Relaxed structures: HfZr2Se3Te3

In HfZr2Se3Te3, one Te atom in 12 (site 3 of 3) was replaced by S or Bi. All runs used one cell of 36 atoms, in which the atoms and the lattice relaxed.

HfZr2Se3Te3 (P3m1), relaxed in r2SCAN+D3(BJ):
{"group": "P3m1", "cell": {"a": 3.856, "c": 19.575}, "sites": [["Hf", "1a", 0, 0, 0.9989], ["Se", "1b", "1/3", "2/3", 0.586], ["Se", "1b", "1/3", "2/3", 0.9217], ["Se", "1c", "2/3", "1/3", 0.0762], ["Te", "1b", "1/3", "2/3", 0.239], ["Te", "1c", "2/3", "1/3", 0.4261], ["Te", "1c", "2/3", "1/3", 0.7574], ["Zr", "1a", 0, 0, 0.3325], ["Zr", "1a", 0, 0, 0.6621]]}

HfZr2Se3Te3 (P3m1), relaxed in rVV10:
{"group": "P3m1", "cell": {"a": 3.889, "c": 19.612}, "sites": [["Hf", "1a", 0, 0, 0.9988], ["Se", "1b", "1/3", "2/3", 0.0779], ["Se", "1c", "2/3", "1/3", 0.5849], ["Se", "1c", "2/3", "1/3", 0.9199], ["Te", "1b", "1/3", "2/3", 0.4274], ["Te", "1b", "1/3", "2/3", 0.7595], ["Te", "1c", "2/3", "1/3", 0.237], ["Zr", "1a", 0, 0, 0.3322], ["Zr", "1a", 0, 0, 0.6624]]}

HfZr2Se3Te3 (P3m1), relaxed in HSE06+D3(BJ):
{"group": "P3m1", "cell": {"a": 3.773, "c": 18.791}, "sites": [["Hf", "1a", 0, 0, 0.9988], ["Se", "1b", "1/3", "2/3", 0.5814], ["Se", "1b", "1/3", "2/3", 0.9168], ["Se", "1c", "2/3", "1/3", 0.0809], ["Te", "1b", "1/3", "2/3", 0.2348], ["Te", "1c", "2/3", "1/3", 0.4308], ["Te", "1c", "2/3", "1/3", 0.7615], ["Zr", "1a", 0, 0, 0.3328], ["Zr", "1a", 0, 0, 0.6621]]}

S substituting for Te (site 3 of 3) in HfZr2Se3Te3 (P3m1), 1 in 12, relaxed in r2SCAN+D3(BJ):
{"group": "P3m1", "cell": {"a": 7.699, "c": 19.526}, "sites": [["Hf", "1b", "1/3", "2/3", 0], ["Hf", "3d", 0.3331, 0.1666, 0.0006], ["S", "1a", 0, 0, 0.7384], ["Se", "1a", 0, 0, 0.0783], ["Se", "1a", 0, 0, 0.4149], ["Se", "1c", "2/3", "1/3", 0.9232], ["Se", "3d", 0.0006, 0.5003, 0.0779], ["Se", "3d", 0.1662, 0.3323, 0.9227], ["Se", "3d", 0.5, 0, 0.4148], ["Te", "1c", "2/3", "1/3", 0.2426], ["Te", "1c", "2/3", "1/3", 0.5777], ["Te", "3d", 0.1666, 0.3333, 0.2427], ["Te", "3d", 0.1675, 0.335, 0.575], ["Te", "3d", 0.5004, 0.0008, 0.763], ["Zr", "1b", "1/3", "2/3", 0.3385], ["Zr", "1b", "1/3", "2/3", 0.669], ["Zr", "3d", 0.3252, 0.1626, 0.6708], ["Zr", "3d", 0.3334, 0.1667, 0.3385]]}

S substituting for Te (site 3 of 3) in HfZr2Se3Te3 (P3m1), 1 in 12, relaxed in rVV10:
{"group": "P3m1", "cell": {"a": 7.76, "c": 19.568}, "sites": [["Hf", "1b", "1/3", "2/3", 0.9999], ["Hf", "3d", 0.333, 0.1665, 0.0006], ["S", "1a", 0, 0, 0.7402], ["Se", "1a", 0, 0, 0.0801], ["Se", "1a", 0, 0, 0.4161], ["Se", "1c", "2/3", "1/3", 0.9215], ["Se", "3d", 0.0007, 0.5003, 0.0796], ["Se", "3d", 0.1661, 0.3321, 0.9209], ["Se", "3d", 0.5001, 0.0002, 0.416], ["Te", "1c", "2/3", "1/3", 0.2405], ["Te", "1c", "2/3", "1/3", 0.5766], ["Te", "3d", 0.1667, 0.3334, 0.2406], ["Te", "3d", 0.1675, 0.335, 0.5734], ["Te", "3d", 0.5003, 0.0007, 0.7651], ["Zr", "1b", "1/3", "2/3", 0.3382], ["Zr", "1b", "1/3", "2/3", 0.6694], ["Zr", "3d", 0.3246, 0.1623, 0.6714], ["Zr", "3d", 0.3334, 0.1667, 0.3382]]}

S substituting for Te (site 3 of 3) in HfZr2Se3Te3 (P3m1), 1 in 12, relaxed in HSE06+D3(BJ):
{"group": "P3m1", "cell": {"a": 7.544, "c": 18.719}, "sites": [["Hf", "1b", "1/3", "2/3", 0.9997], ["Hf", "3d", 0.333, 0.1665, 0.0008], ["S", "1a", 0, 0, 0.7432], ["Se", "1a", 0, 0, 0.0834], ["Se", "1a", 0, 0, 0.4195], ["Se", "1c", "2/3", "1/3", 0.9187], ["Se", "3d", 0.001, 0.5005, 0.0827], ["Se", "3d", 0.1658, 0.3315, 0.9178], ["Se", "3d", 0.5001, 0.0002, 0.4193], ["Te", "1c", "2/3", "1/3", 0.2385], ["Te", "1c", "2/3", "1/3", 0.5733], ["Te", "3d", 0.1667, 0.3334, 0.2386], ["Te", "3d", 0.1673, 0.3346, 0.5704], ["Te", "3d", 0.5003, 0.0006, 0.7669], ["Zr", "1b", "1/3", "2/3", 0.3385], ["Zr", "1b", "1/3", "2/3", 0.6686], ["Zr", "3d", 0.3251, 0.1626, 0.6706], ["Zr", "3d", 0.3334, 0.1667, 0.3384]]}

Bi substituting for Te (site 3 of 3) in HfZr2Se3Te3 (P3m1), 1 in 12, relaxed in r2SCAN+D3(BJ):
{"group": "P3m1", "cell": {"a": 7.685, "c": 19.673}, "sites": [["Bi", "1a", 0, 0, 0.77], ["Hf", "1b", "1/3", "2/3", 0.0014], ["Hf", "3d", 0.3336, 0.1668, 0.002], ["Se", "1a", 0, 0, 0.079], ["Se", "1a", 0, 0, 0.4136], ["Se", "1c", "2/3", "1/3", 0.9245], ["Se", "3d", 0.0001, 0.5001, 0.4135], ["Se", "3d", 0.0003, 0.5002, 0.079], ["Se", "3d", 0.1664, 0.3328, 0.9246], ["Te", "1c", "2/3", "1/3", 0.2423], ["Te", "1c", "2/3", "1/3", 0.5725], ["Te", "3d", 0.0001, 0.5001, 0.7605], ["Te", "3d", 0.1666, 0.3333, 0.2423], ["Te", "3d", 0.1668, 0.3336, 0.5728], ["Zr", "1b", "1/3", "2/3", 0.3375], ["Zr", "1b", "1/3", "2/3", 0.6667], ["Zr", "3d", 0.3333, 0.1667, 0.3376], ["Zr", "3d", 0.3336, 0.1668, 0.6652]]}

Bi substituting for Te (site 3 of 3) in HfZr2Se3Te3 (P3m1), 1 in 12, relaxed in rVV10:
{"group": "P3m1", "cell": {"a": 7.751, "c": 19.715}, "sites": [["Bi", "1a", 0, 0, 0.7726], ["Hf", "1b", "1/3", "2/3", 0.0015], ["Hf", "3d", 0.3339, 0.1669, 0.0025], ["Se", "1a", 0, 0, 0.0809], ["Se", "1a", 0, 0, 0.4148], ["Se", "1c", "2/3", "1/3", 0.923], ["Se", "3d", 0.0002, 0.5001, 0.4147], ["Se", "3d", 0.0005, 0.5003, 0.081], ["Se", "3d", 0.1663, 0.3326, 0.9231], ["Te", "1c", "2/3", "1/3", 0.2404], ["Te", "1c", "2/3", "1/3", 0.5707], ["Te", "3d", 0.1666, 0.3332, 0.2404], ["Te", "3d", 0.1667, 0.3334, 0.5712], ["Te", "3d", 0.5, 0.0001, 0.7622], ["Zr", "1b", "1/3", "2/3", 0.3372], ["Zr", "1b", "1/3", "2/3", 0.6666], ["Zr", "3d", 0.3333, 0.1667, 0.3373], ["Zr", "3d", 0.3343, 0.1672, 0.6651]]}

Bi substituting for Te (site 3 of 3) in HfZr2Se3Te3 (P3m1), 1 in 12, relaxed in HSE06+D3(BJ):
{"group": "P3m1", "cell": {"a": 7.515, "c": 18.885}, "sites": [["Bi", "1a", 0, 0, 0.7742], ["Hf", "1b", "1/3", "2/3", 0.0018], ["Hf", "3d", 0.3337, 0.1669, 0.0024], ["Se", "1a", 0, 0, 0.0841], ["Se", "1a", 0, 0, 0.4182], ["Se", "1c", "2/3", "1/3", 0.9199], ["Se", "3d", 0.0003, 0.5001, 0.418], ["Se", "3d", 0.0005, 0.5002, 0.0842], ["Se", "3d", 0.1663, 0.3327, 0.92], ["Te", "1c", "2/3", "1/3", 0.2382], ["Te", "1c", "2/3", "1/3", 0.5676], ["Te", "3d", 0.1666, 0.3332, 0.2381], ["Te", "3d", 0.1667, 0.3335, 0.568], ["Te", "3d", 0.5001, 0.0002, 0.7646], ["Zr", "1b", "1/3", "2/3", 0.3373], ["Zr", "1b", "1/3", "2/3", 0.6663], ["Zr", "3d", 0.3333, 0.1667, 0.3374], ["Zr", "3d", 0.3343, 0.1672, 0.6647]]}
